Relaxed structures: TlHSe

In TlHSe, a fraction x of the Se atoms was replaced by Te. Every composition used one cell of 12 atoms with 4 of these sites, and the atoms and the lattice relaxed.

TlHSe (P-1), relaxed in HSE06+D3 (VASP):
{"group": "P-1", "cell": {"a": 4.143, "b": 4.144, "c": 10.526, "alpha": 88.96, "beta": 89.89, "gamma": 60.02}, "sites": [["H", "2i", 0.4463, 0.1032, 0.995], ["Se", "2i", 0.1723, 0.6527, 0.7547], ["Tl", "2i", 0.4976, 0.0066, 0.3658]]}

Tl4H4TeSe3 (P1), relaxed in rVV10 (VASP) (doubtful: it relaxed to a cell whose proportions differ from the given one's by over 8%):
12
Lattice="-2.1805 3.774 0.0403 6.4681 3.7345 0.0342 4.0624 -0.0121 -10.0277" pbc="T T T"
H 4.658 2.008 -9.96
Te 7.411 3.138 -7.951
Se 3.085 3.148 -7.663
Tl 5.23 1.858 -6.426
Tl 7.406 5.636 -6.369
Tl 0.937 1.862 -3.467
Tl 3.049 5.595 -3.47
Se 5.214 4.316 -2.235
Se 0.911 4.35 -2.144
H 1.065 1.436 0.01
H 3.766 5.525 -0.031
H 3.306 6.118 0.014

Tl2H2TeSe (P-1), relaxed in rVV10 (our DFT code) (doubtful: it relaxed to a cell whose proportions differ from the given one's by over 8%):
{"group": "P-1", "cell": {"a": 4.417, "b": 7.597, "c": 10.993, "alpha": 70.13, "beta": 79.1, "gamma": 89.94}, "sites": [["H", "2i", 0.0727, 0.5172, 0.0068], ["H", "2i", 0.4288, 0.9757, 0.9971], ["Se", "2i", 0.3776, 0.5502, 0.2271], ["Te", "2i", 0.1137, 0.9478, 0.7841], ["Tl", "2i", 0.1807, 0.6696, 0.6475], ["Tl", "2i", 0.3197, 0.8079, 0.3592]]}

Tl2H2TeSe (P-1), relaxed in r2SCAN+D3(BJ) (our DFT code):
{"group": "P-1", "cell": {"a": 4.31, "b": 7.419, "c": 11.357, "alpha": 71.22, "beta": 79.66, "gamma": 89.98}, "sites": [["H", "2i", 0.0723, 0.5171, 0.0078], ["H", "2i", 0.4262, 0.976, 0.9981], ["Se", "2i", 0.37, 0.541, 0.246], ["Te", "2i", 0.1211, 0.9548, 0.7686], ["Tl", "2i", 0.1849, 0.6762, 0.6371], ["Tl", "2i", 0.3148, 0.8051, 0.368]]}

Tl4H4Te3Se (P1), relaxed in rVV10 (our DFT code) (doubtful: it relaxed to a cell whose proportions differ from the given one's by over 8%):
12
Lattice="-2.2522 3.894 0.031 6.6967 3.8628 -0.0261 4.2658 0.0577 -10.0398" pbc="T T T"
H 4.851 2.05 -10.025
Te 7.696 3.27 -7.967
Te 3.233 3.292 -7.788
Tl 7.653 5.832 -6.453
Tl 5.509 2.001 -6.423
Tl 0.968 1.933 -3.498
Tl 3.285 5.875 -3.476
Se 5.479 4.538 -2.292
Te 1.01 4.545 -2.059
H 3.809 5.68 -0.133
H 1.241 1.626 -0.019
H 3.261 6.188 -0.036

Tl4H4Te3Se (P1), relaxed in r2SCAN+D3(BJ) (our DFT code):
12
Lattice="-2.1961 3.8 0.0321 6.5455 3.7785 -0.0319 4.1721 0.0642 -10.4663" pbc="T T T"
Te 7.525 3.204 -8.093
Te 3.158 3.217 -7.952
Tl 5.379 1.956 -6.596
Tl 7.494 5.709 -6.616
Tl 0.953 1.895 -3.738
Tl 3.213 5.738 -3.724
Se 5.364 4.439 -2.57
Te 0.995 4.443 -2.321
H 3.74 5.544 -0.173
H 3.231 6.075 -0.056
H 1.206 1.601 -0.019
H 0.526 1.906 -0.007

TlHTe (P-1), relaxed in HSE06+D3 (VASP) (doubtful: two programs disagree under rVV10):
{"group": "P-1", "cell": {"a": 4.44, "b": 4.442, "c": 10.77, "alpha": 88.93, "beta": 89.98, "gamma": 60.06}, "sites": [["H", "2i", 0.4534, 0.0956, 0.9933], ["Te", "2i", 0.1731, 0.6522, 0.758], ["Tl", "2i", 0.4976, 0.0064, 0.3684]]}

TlHTe (P-1), relaxed in rVV10 (our DFT code) (doubtful: it relaxed to a cell whose proportions differ from the given one's by over 8%):
{"group": "P-1", "cell": {"a": 4.549, "b": 4.553, "c": 10.006, "alpha": 89.34, "beta": 89.94, "gamma": 60.13}, "sites": [["H", "2i", 0.4497, 0.0949, 0.9961], ["Te", "2i", 0.1691, 0.6589, 0.7868], ["Tl", "2i", 0.4997, 0.0021, 0.354]]}

TlHTe (P-1), relaxed in r2SCAN+D3(BJ) (our DFT code) (doubtful: two programs disagree under rVV10):
{"group": "P-1", "cell": {"a": 4.448, "b": 4.449, "c": 10.456, "alpha": 89.39, "beta": 90.0, "gamma": 60.08}, "sites": [["H", "2i", 0.4539, 0.0954, 0.9941], ["Te", "2i", 0.1697, 0.659, 0.7682], ["Tl", "2i", 0.4993, 0.0025, 0.364]]}
